Monoclinic Cd3Se4 from first principles

This crystal was built from Co3Se4 (C2/m) by replacing Co by Cd.

How was it computed?
PBEsol: plane-wave DFT, gave the structure
MACE-MPA-0: machine-learned potential, relaxed for itself
r2SCAN: meta-GGA DFT, at the PBEsol geometry

Computing times, on virtual CPUs of a shared Intel Xeon (Granite Rapids) server
Method | k-points | One run
PBEsol | 11×11×7 | 2.1 min on 8 CPUs
r2SCAN | 11×11×7 | 3.7 min on 2 CPUs
HSE06 | 6×6×4 | 3 min on 8 CPUs
MACE-MPA-0 | n/a | under 1 s on 1 CPU
One run is the wall time to compute the 7-atom cell from scratch, at fixed geometry with those k-points, plus any analysis of its bands, orbitals and charges, which differs between methods.

A machine-learned potential finds that this structure, once disturbed, distorts and gains at least 42 meV per atom.

Where are the atoms?
The crystal is monoclinic (C2/m). Its primitive cell in JSON:
{"lattice_angstrom": [[7.1835, -1.9882, 0.3598], [7.1835, 1.9882, 0.3598], [-3.3169, 0.0, 5.8647]], "species": ["Cd", "Cd", "Cd", "Se", "Se", "Se", "Se"], "fractional": [[0.8086, 0.8086, 0.3663], [0.5, 0.5, 0.0], [0.1914, 0.1914, 0.6337], [0.1524, 0.1524, 0.2091], [0.8476, 0.8476, 0.7909], [0.428, 0.428, 0.321], [0.572, 0.572, 0.679]]}

What does the calculation predict?
Property | PBEsol | MACE-MPA-0 | r2SCAN
Band gap (eV) | 0.00 | n/a | 0.43
Formation energy (eV/atom) | −0.376 | −0.407 | n/a
Volume per atom (Å³) | 24.61 | 26.81 | n/a

It has no band gap in PBEsol.

What is known of its stability?
At 0 K, MACE-MPA-0 finds it unstable against strain.